Relaxed structures: CaY2HfP4

In CaY2HfP4, one Hf atom in 4 was replaced by Sc or Nb. All runs used one cell of 32 atoms, in which the atoms and the lattice relaxed.

CaY2HfP4 (P2/m), relaxed in HSE06:
{"group": "P2/m", "cell": {"a": 6.779, "b": 3.934, "c": 6.866, "beta": 109.01}, "sites": [["Ca", "1a", 0, 0, 0], ["Hf", "1f", 0, 0.5, 0.5], ["P", "2m", 0.237, 0, 0.7344], ["P", "2n", 0.2453, 0.5, 0.2634], ["Y", "1e", 0.5, 0.5, 0], ["Y", "1g", 0.5, 0, 0.5]]}

CaY2HfP4 (P2/m), relaxed in HSE03:
{"group": "P2/m", "cell": {"a": 6.78, "b": 3.934, "c": 6.867, "beta": 109.02}, "sites": [["Ca", "1a", 0, 0, 0], ["Hf", "1f", 0, 0.5, 0.5], ["P", "2m", 0.2369, 0, 0.7344], ["P", "2n", 0.2453, 0.5, 0.2634], ["Y", "1e", 0.5, 0.5, 0], ["Y", "1g", 0.5, 0, 0.5]]}

Sc substituting for Hf in CaY2HfP4 (P2/m), 1 in 4, relaxed in r2SCAN:
{"group": "C2/m", "cell": {"a": 13.623, "b": 15.799, "c": 7.942, "beta": 124.97}, "sites": [["Ca", "8j", 0.2497, 0.1248, 0.9993], ["Hf", "2d", 0, 0.5, 0.5], ["Hf", "4h", 0, 0.2491, 0.5], ["P", "4i", 0.2406, 0.5, 0.7363], ["P", "4i", 0.2458, 0, 0.7409], ["P", "8j", 0.0013, 0.3751, 0.2677], ["P", "8j", 0.0016, 0.1273, 0.2629], ["P", "8j", 0.2401, 0.2498, 0.7358], ["Sc", "2c", 0, 0, 0.5], ["Y", "2a", 0, 0, 0], ["Y", "2b", 0, 0.5, 0], ["Y", "4g", 0, 0.2504, 0], ["Y", "8j", 0.2497, 0.1248, 0.5004]]}

Sc substituting for Hf in CaY2HfP4 (P2/m), 1 in 4, relaxed in PBEsol:
{"group": "C2/m", "cell": {"a": 13.44, "b": 15.576, "c": 7.837, "beta": 124.92}, "sites": [["Ca", "8j", 0.2498, 0.1249, 0.9994], ["Hf", "2d", 0, 0.5, 0.5], ["Hf", "4h", 0, 0.2494, 0.5], ["P", "4i", 0.2409, 0.5, 0.7373], ["P", "4i", 0.2453, 0, 0.7411], ["P", "8j", 0.001, 0.3751, 0.2665], ["P", "8j", 0.0012, 0.1268, 0.2628], ["P", "8j", 0.2409, 0.2499, 0.7372], ["Sc", "2c", 0, 0, 0.5], ["Y", "2a", 0, 0, 0], ["Y", "2b", 0, 0.5, 0], ["Y", "4g", 0, 0.2505, 0], ["Y", "8j", 0.2497, 0.1248, 0.5003]]}

Sc substituting for Hf in CaY2HfP4 (P2/m), 1 in 4, relaxed in HSE06:
{"group": "C2/m", "cell": {"a": 13.595, "b": 15.769, "c": 7.929, "beta": 124.98}, "sites": [["Ca", "8j", 0.2497, 0.1248, 0.9992], ["Hf", "2d", 0, 0.5, 0.5], ["Hf", "4h", 0, 0.249, 0.5], ["P", "4i", 0.2408, 0.5, 0.7362], ["P", "4i", 0.2458, 0, 0.7407], ["P", "8j", 0.0014, 0.3751, 0.2673], ["P", "8j", 0.0017, 0.1271, 0.2627], ["P", "8j", 0.2404, 0.2499, 0.7358], ["Sc", "2c", 0, 0, 0.5], ["Y", "2a", 0, 0, 0], ["Y", "2b", 0, 0.5, 0], ["Y", "4g", 0, 0.2502, 0], ["Y", "8j", 0.2497, 0.1247, 0.5005]]}

Nb substituting for Hf in CaY2HfP4 (P2/m), 1 in 4, relaxed in r2SCAN:
{"group": "C2/m", "cell": {"a": 13.53, "b": 15.706, "c": 7.914, "beta": 124.94}, "sites": [["Ca", "8j", 0.25, 0.375, 0.9997], ["Hf", "2d", 0, 0.5, 0.5], ["Hf", "4h", 0, 0.2485, 0.5], ["Nb", "2c", 0, 0, 0.5], ["P", "4i", 0.235, 0, 0.7316], ["P", "4i", 0.2413, 0.5, 0.7372], ["P", "8j", 0.0009, 0.123, 0.2689], ["P", "8j", 0.0013, 0.375, 0.2651], ["P", "8j", 0.2408, 0.2498, 0.7369], ["Y", "2a", 0, 0, 0], ["Y", "2b", 0, 0.5, 0], ["Y", "4g", 0, 0.2488, 0], ["Y", "8j", 0.2497, 0.125, 0.4995]]}

Nb substituting for Hf in CaY2HfP4 (P2/m), 1 in 4, relaxed in PBEsol:
{"group": "C2/m", "cell": {"a": 13.346, "b": 15.485, "c": 7.811, "beta": 124.85}, "sites": [["Ca", "8j", 0.25, 0.375, 0.9999], ["Hf", "2d", 0, 0.5, 0.5], ["Hf", "4h", 0, 0.2489, 0.5], ["Nb", "2c", 0, 0, 0.5], ["P", "4i", 0.2361, 0, 0.7335], ["P", "4i", 0.2419, 0.5, 0.7385], ["P", "8j", 0.0005, 0.1228, 0.2681], ["P", "8j", 0.001, 0.3749, 0.2644], ["P", "8j", 0.2412, 0.2499, 0.738], ["Y", "2a", 0, 0, 0], ["Y", "2b", 0, 0.5, 0], ["Y", "4g", 0, 0.2483, 0], ["Y", "8j", 0.2497, 0.1249, 0.4998]]}

Nb substituting for Hf in CaY2HfP4 (P2/m), 1 in 4, relaxed in HSE06:
{"group": "C2/m", "cell": {"a": 13.496, "b": 15.666, "c": 7.896, "beta": 124.93}, "sites": [["Ca", "8j", 0.25, 0.375, 0.9996], ["Hf", "2d", 0, 0.5, 0.5], ["Hf", "4h", 0, 0.2483, 0.5], ["Nb", "2c", 0, 0, 0.5], ["P", "4i", 0.2338, 0, 0.7303], ["P", "4i", 0.2416, 0.5, 0.7373], ["P", "8j", 0.0009, 0.1225, 0.2692], ["P", "8j", 0.0014, 0.375, 0.2645], ["P", "8j", 0.2411, 0.2498, 0.737], ["Y", "2a", 0, 0, 0], ["Y", "2b", 0, 0.5, 0], ["Y", "4g", 0, 0.2485, 0], ["Y", "8j", 0.2497, 0.125, 0.4995]]}

Nb substituting for Hf in CaY2HfP4 (P2/m), 1 in 4, relaxed in HSE03:
{"group": "C2/m", "cell": {"a": 13.499, "b": 15.669, "c": 7.899, "beta": 124.93}, "sites": [["Ca", "8j", 0.25, 0.375, 0.9996], ["Hf", "2d", 0, 0.5, 0.5], ["Hf", "4h", 0, 0.2484, 0.5], ["Nb", "2c", 0, 0, 0.5], ["P", "4i", 0.234, 0, 0.7305], ["P", "4i", 0.2416, 0.5, 0.7373], ["P", "8j", 0.0009, 0.1225, 0.2692], ["P", "8j", 0.0014, 0.375, 0.2645], ["P", "8j", 0.2411, 0.2498, 0.737], ["Y", "2a", 0, 0, 0], ["Y", "2b", 0, 0.5, 0], ["Y", "4g", 0, 0.2485, 0], ["Y", "8j", 0.2497, 0.125, 0.4995]]}
